Relaxed structures: NiSi

The amount of As in NiSi was varied, by putting it in place of one Si atom in cells of 32, 16 and 8 atoms. In each cell the atoms and the lattice relaxed.

As substituting for Si in NiSi (Pnma), 6.25% As, relaxed in PBEsol (VASP):
32
Lattice="-5.1163 0 -5.5314 5.1144 0 -5.5296 5.1153 -6.7422 0.0009" pbc="T T T"
Ni -0.054 -0.854 -10.025
Ni 2.506 -4.214 -9.325
Si 6.017 -5.907 -8.776
Si 0.951 -2.504 -8.8
Si 4.201 -4.214 -7.818
Si -0.913 -0.835 -7.813
Ni 2.602 -5.896 -7.262
Ni 2.602 -2.531 -7.262
Ni 7.7 -5.927 -7.243
Ni 5.164 -5.892 -6.567
Ni 0.056 -2.507 -6.551
Ni 5.164 -2.536 -6.567
Si 1.645 -4.214 -6.006
Si 6.756 -4.214 -6.001
Si 1.637 -0.851 -6.004
Si -3.479 -0.835 -6.005
Si 3.47 -5.899 -5.071
Si 3.47 -2.529 -5.071
Si 8.588 -5.908 -5.03
Si -1.642 -2.519 -5.032
Ni -0.051 -4.214 -4.489
Ni 5.078 -4.214 -4.505
Ni -0.053 -0.831 -4.495
Ni 2.488 -4.214 -3.827
Ni 2.516 -0.864 -3.8
Ni -2.6 -0.822 -3.801
Si 6.067 -5.924 -3.269
Si 0.902 -2.521 -3.246
As 4.183 -4.214 -2.283
Si -0.912 -0.85 -2.283
Ni 2.585 -2.501 -1.714
Ni 5.172 -5.92 -1.02

As substituting for Si in NiSi (Pnma), 12.5% As, relaxed in PBEsol (VASP):
16
Lattice="-5.128 3.381 -0.0002 5.128 3.381 0.0002 -0.0002 -3.381 -5.5551" pbc="T T T"
Si -1.647 0.839 -5.079
Si 3.481 0.851 -5.078
Ni -0.055 -0.845 -4.505
Ni -0.035 2.536 -4.524
Ni -2.619 2.536 -3.846
Ni 2.513 2.536 -3.817
Si 0.942 0.831 -3.281
Si -4.186 0.86 -3.282
As -0.934 2.536 -2.29
Si 4.219 2.536 -2.301
Ni -2.54 0.808 -1.722
Ni 2.588 0.882 -1.722
Ni 0.059 0.823 -1.028
Ni 0.059 4.249 -1.028
Si -3.49 2.536 -0.48
Si 1.644 2.536 -0.456

As substituting for Si in NiSi (Pnma), 25% As, relaxed in PBEsol (VASP):
8
Lattice="0 -3.4057 0 -5.1256 0 0.0006 0.0008 0 -5.6298" pbc="T T T"
Si -1.642 -2.554 -5.156
Ni -0.04 -0.851 -4.568
Ni -2.618 -0.851 -3.906
Si -4.156 -2.554 -3.349
As -0.93 -0.851 -2.326
Ni -2.566 -2.554 -1.721
Ni -5.054 -2.554 -1.035
Si -3.493 -0.851 -0.457
